Crystal record: TiZrCrRu (P4mm)

This crystal was derived from TaNbCrRu (P4mm) by replacing Nb by Zr, then replacing Ta by Ti.

The geometry is from r2SCAN (our DFT code, 500 eV cutoff) under symmetry constraints. Values from PBEsol (our DFT code), the machine-learned potential MACE-MPA-0 and OFR2 (VASP) follow a separate relaxation.

Computing times, on virtual CPUs of a shared AMD EPYC server
Method | k-points | One run
r2SCAN (our DFT code) | 12×12×6 | 1.8 min on 1 CPU
PBEsol (our DFT code) | 12×12×6 | 43 s on 1 CPU
r2SCAN+SOC (VASP) | 12×12×6 | not given
LAK (VASP) | 12×12×6 | not given
OFR2 (VASP) | 12×12×6 | not given
RPA@PBEsol (VASP) | n/a | not given
MACE-MPA-0 | n/a | under 1 s on 1 CPU
PBEsol+DMFT (w2dynamics) | 16×16×8 | not given
One run is the wall time to compute the 4-atom cell from scratch, at fixed geometry with those k-points, plus any analysis of its bands, orbitals and charges, which differs between methods. The RPA's time for a cell covers about twenty starts of its program, on the primitive cell and several k-meshes, which count as one run. DMFT's k-points and times are for primitive cells, which can have fewer atoms, and one run covers its bands and all the iterations of its loop.

r2SCAN tends to overstate a metal's moments. OFR2 is an orbital-free form of r2SCAN, made for metals, which takes the density's Laplacian in place of the kinetic energy density. The density of states is a broadened average over interpolated bands, and can be 20% or more from the value at the Fermi level itself. Bulk TiZrCrRu was computed with parallel spins. At its relaxed geometry under PBEsol, the lower of two antiparallel starts ends within 15 meV per magnetic atom, so the true order is left open. That test may not hold for r2SCAN, which finds much larger moments.

Property | r2SCAN | PBEsol | MACE-MPA-0 | OFR2
Formation energy (eV/atom) | −0.292 | −0.241 | −0.259 | −0.272
Spin moment per atom (μB) | 0.42 | 0.32 | n/a | 0.39
Volume per atom (Å³) | 16.04 | 15.29 | 15.78 | 15.64
Bulk modulus (GPa) | n/a | 166 | 143 | n/a
Density of states at E_F (states/eV per atom) | 0.78 | 0.98 | n/a | 0.85
Shear modulus (GPa) | n/a | 73 | 55 | n/a
Debye temperature from elasticity (K) | n/a | 408 | 356 | n/a

It has no band gap in r2SCAN. The hybrid HSE06 in our DFT code has no result, as its electronic state failed the program's own checks. Dynamical mean-field theory (PBEsol+DMFT in w2dynamics; U = 4.5 eV and J = 0.7 eV on Cr d; U = 4.7 eV and J = 0.62 eV on Ru d; U = 3.7 eV and J = 0.57 eV on Ti d) describes the paramagnet at 600 K. Such results depend on U and J. The paramagnet is a metal whose quasiparticles are damped, so its mass enhancement is rough. It has a mass enhancement of 2.3 and unscreened d moments of up to 1.6 μB.

At 0 K, r2SCAN finds no imaginary vibration at the zone centre. The RPA's numerical error is about 5 meV per atom in a crystal with a clear gap and 15 in one without (40 in a magnetic metal), or at times three times that, so it doesn't resolve smaller differences. Its formation energies count from magnetic elements whose own energies can be 0.1 to 0.2 eV per atom off. In RPA@PBEsol (VASP), at the r2SCAN geometry and so with some strain energy, this crystal's formation energy from the elements is −0.261 eV/atom.

The crystal is tetragonal (P4mm). Its primitive cell in POSCAR format:
TiZrCrRu
1.0
3.1561 0 0
0 3.1561 0
0 0 6.4407
Cr Zr Ru Ti
1 1 1 1
Direct
0.5 0.5 0.2263
0 0 0.4934
0.5 0.5 0.757
0 0 0.9856